Relaxed structures: Ta3Cr2Mo4

A uniaxial stress strained Ta3Cr2Mo4 along [1-100]. Positive strain is tensile. Indices refer to the conventional cell of the ordered crystal (P-3m1). The atoms and the rest of the lattice relaxed, so that the only stress is the imposed one.

Ta3Cr2Mo4 (P-3m1), +0.75% uniaxial strain along [1-100], relaxed in r2SCAN:
{"group": "C2/m", "cell": {"a": 7.762, "b": 4.436, "c": 8.095, "beta": 90.18}, "sites": [["Cr", "4i", 0.1668, 0.5, 0.7834], ["Mo", "4i", 0.0006, 0, 0.6691], ["Mo", "4i", 0.167, 0.5, 0.1086], ["Ta", "2a", 0, 0, 0], ["Ta", "4i", 0.1664, 0.5, 0.4407]]}

Ta3Cr2Mo4 (P-3m1), +0.75% uniaxial strain along [1-100], relaxed in PBEsol:
{"group": "C2/m", "cell": {"a": 7.71, "b": 4.408, "c": 8.047, "beta": 90.16}, "sites": [["Cr", "4i", 0.1668, 0.5, 0.7832], ["Mo", "4i", 0.0005, 0, 0.6693], ["Mo", "4i", 0.167, 0.5, 0.1089], ["Ta", "2a", 0, 0, 0], ["Ta", "4i", 0.1665, 0.5, 0.4406]]}

Ta3Cr2Mo4 (P-3m1), +0.75% uniaxial strain along [1-100], relaxed in HSE06:
{"group": "C2/m", "cell": {"a": 7.74, "b": 4.423, "c": 8.062, "beta": 90.24}, "sites": [["Cr", "4i", 0.1669, 0.5, 0.7842], ["Mo", "4i", 0.0007, 0, 0.6695], ["Mo", "4i", 0.1672, 0.5, 0.1082], ["Ta", "2a", 0, 0, 0], ["Ta", "4i", 0.1663, 0.5, 0.4419]]}

Ta3Cr2Mo4 (P-3m1), +1.5% uniaxial strain along [1-100], relaxed in r2SCAN:
{"group": "C2/m", "cell": {"a": 7.82, "b": 4.423, "c": 8.077, "beta": 90.39}, "sites": [["Cr", "4i", 0.167, 0.5, 0.7835], ["Mo", "4i", 0.0011, 0, 0.6689], ["Mo", "4i", 0.1674, 0.5, 0.1084], ["Ta", "2a", 0, 0, 0], ["Ta", "4i", 0.1662, 0.5, 0.4408]]}

Ta3Cr2Mo4 (P-3m1), +1.5% uniaxial strain along [1-100], relaxed in PBEsol:
{"group": "C2/m", "cell": {"a": 7.768, "b": 4.396, "c": 8.028, "beta": 90.33}, "sites": [["Cr", "4i", 0.167, 0.5, 0.7833], ["Mo", "4i", 0.001, 0, 0.6692], ["Mo", "4i", 0.1673, 0.5, 0.1087], ["Ta", "2a", 0, 0, 0], ["Ta", "4i", 0.1663, 0.5, 0.4407]]}

Ta3Cr2Mo4 (P-3m1), +1.5% uniaxial strain along [1-100], relaxed in HSE06:
{"group": "C2/m", "cell": {"a": 7.798, "b": 4.408, "c": 8.044, "beta": 90.5}, "sites": [["Cr", "4i", 0.1672, 0.5, 0.7843], ["Mo", "4i", 0.0015, 0, 0.6693], ["Mo", "4i", 0.1678, 0.5, 0.1079], ["Ta", "2a", 0, 0, 0], ["Ta", "4i", 0.166, 0.5, 0.4419]]}

Ta3Cr2Mo4 (P-3m1), +2.25% uniaxial strain along [1-100], relaxed in r2SCAN:
{"group": "C2/m", "cell": {"a": 7.878, "b": 4.409, "c": 8.06, "beta": 90.61}, "sites": [["Cr", "4i", 0.1672, 0.5, 0.7835], ["Mo", "4i", 0.0016, 0, 0.6688], ["Mo", "4i", 0.1678, 0.5, 0.1082], ["Ta", "2a", 0, 0, 0], ["Ta", "4i", 0.1659, 0.5, 0.4409]]}

Ta3Cr2Mo4 (P-3m1), +2.25% uniaxial strain along [1-100], relaxed in PBEsol:
{"group": "C2/m", "cell": {"a": 7.825, "b": 4.383, "c": 8.011, "beta": 90.5}, "sites": [["Cr", "4i", 0.1671, 0.5, 0.7833], ["Mo", "4i", 0.0014, 0, 0.6691], ["Mo", "4i", 0.1676, 0.5, 0.1085], ["Ta", "2a", 0, 0, 0], ["Ta", "4i", 0.1661, 0.5, 0.4408]]}

Ta3Cr2Mo4 (P-3m1), +2.25% uniaxial strain along [1-100], relaxed in HSE06:
{"group": "C2/m", "cell": {"a": 7.856, "b": 4.39, "c": 8.025, "beta": 90.86}, "sites": [["Cr", "4i", 0.1674, 0.5, 0.7843], ["Mo", "4i", 0.0024, 0, 0.669], ["Mo", "4i", 0.1686, 0.5, 0.1077], ["Ta", "2a", 0, 0, 0], ["Ta", "4i", 0.1655, 0.5, 0.4421]]}

Ta3Cr2Mo4 (P-3m1), +2.25% uniaxial strain along [1-100], other dimensions held, relaxed in r2SCAN:
{"group": "C2/m", "cell": {"a": 7.877, "b": 4.448, "c": 8.115, "beta": 90.0}, "sites": [["Cr", "4i", 0.1671, 0.5, 0.2162], ["Mo", "4i", 0.001, 0, 0.3313], ["Mo", "4i", 0.1673, 0.5, 0.8918], ["Ta", "2a", 0, 0, 0], ["Ta", "4i", 0.1663, 0.5, 0.5593]]}

Ta3Cr2Mo4 (P-3m1), +2.25% uniaxial strain along [1-100], other dimensions held, relaxed in PBEsol:
{"group": "C2/m", "cell": {"a": 7.825, "b": 4.418, "c": 8.068, "beta": 90.0}, "sites": [["Cr", "4i", 0.167, 0.5, 0.2165], ["Mo", "4i", 0.0009, 0, 0.331], ["Mo", "4i", 0.1673, 0.5, 0.8915], ["Ta", "2a", 0, 0, 0], ["Ta", "4i", 0.1663, 0.5, 0.5595]]}

Ta3Cr2Mo4 (P-3m1), +2.25% uniaxial strain along [1-100], other dimensions held, relaxed in HSE06:
{"group": "C2/m", "cell": {"a": 7.855, "b": 4.435, "c": 8.082, "beta": 90.0}, "sites": [["Cr", "4i", 0.1673, 0.5, 0.2153], ["Mo", "4i", 0.0013, 0, 0.331], ["Mo", "4i", 0.1676, 0.5, 0.8924], ["Ta", "2a", 0, 0, 0], ["Ta", "4i", 0.1662, 0.5, 0.5581]]}
